Relaxed structures: WVC2

The amount of B in WVC2 was varied, by putting it in place of one C atom (next to 4 V and 2 W) in cells of 32, 16 and 8 atoms. In each cell the atoms and the lattice relaxed.

WVC2 (Pmm2), relaxed in PBE (GPAW):
{"group": "Pmm2", "cell": {"a": 2.778, "b": 2.88, "c": 4.981}, "sites": [["C", "1a", 0, 0, 0.6714], ["C", "1b", 0, 0.5, 0.1625], ["V", "1c", 0.5, 0, 0.0023], ["W", "1d", 0.5, 0.5, 0.4972]]}

B substituting for C (next to 4 V and 2 W) in WVC2 (Pmm2), 6.25% B, relaxed in PBE (GPAW):
{"group": "Fmm2", "cell": {"a": 11.162, "b": 11.525, "c": 9.976}, "sites": [["B", "4a", 0, 0, 0.4544], ["C", "4a", 0, 0, 0.9566], ["C", "8b", 0.25, 0.25, 0.4565], ["C", "8c", 0, 0.1248, 0.7115], ["C", "8c", 0, 0.1251, 0.2106], ["C", "8c", 0, 0.2499, 0.4563], ["C", "8d", 0.2496, 0, 0.4568], ["C", "16e", 0.2498, 0.1256, 0.2104], ["V", "16e", 0.1241, 0.1246, 0.8768], ["V", "16e", 0.1292, 0.1273, 0.3745], ["W", "8d", 0.1246, 0, 0.1243], ["W", "8d", 0.1257, 0, 0.6254], ["W", "16e", 0.1247, 0.2492, 0.6232]]}

B substituting for C (next to 4 V and 2 W) in WVC2 (Pmm2), 12.5% B, spin-polarized, relaxed in PBE (GPAW):
{"group": "Fmm2", "cell": {"a": 5.775, "b": 11.197, "c": 9.986}, "sites": [["B", "4a", 0, 0, 0.6706], ["C", "4a", 0, 0, 0.1691], ["C", "8b", 0.25, 0.25, 0.4147], ["C", "8c", 0, 0.2487, 0.6679], ["C", "8d", 0.2499, 0, 0.914], ["V", "16e", 0.2446, 0.1281, 0.2497], ["W", "8c", 0, 0.1246, 0.0012], ["W", "8c", 0, 0.1253, 0.4997]]}

B substituting for C (next to 4 V and 2 W) in WVC2 (Pmm2), 25% B, spin-polarized, relaxed in PBE (GPAW):
8
Lattice="-2.8926 2.8197 0 2.8926 2.8197 0 0 -2.8197 -5.009" pbc="T T T"
V 0 -1.41 -5.004
V 0 1.41 -5.004
C -0.005 0 -3.362
C 0.005 2.82 -3.362
W -1.446 1.426 -2.508
W 1.446 1.394 -2.508
C -1.446 2.82 -0.822
B 1.446 2.82 -0.804
